Relaxed structures: NiSi

In NiSi, every Si atom was replaced by Al or Ge. Each began in the structure of NiSi, and the atoms and the lattice relaxed within its symmetry.

NiAl (P213), held on the lattice of NiSi, relaxed in PBE (VASP):
{"group": "P2_13", "cell": {"a": 4.519}, "sites": [["Al", "4a", 0.0947, 0.4053, 0.5947], ["Ni", "4a", 0.1033, 0.8967, 0.3967]]}
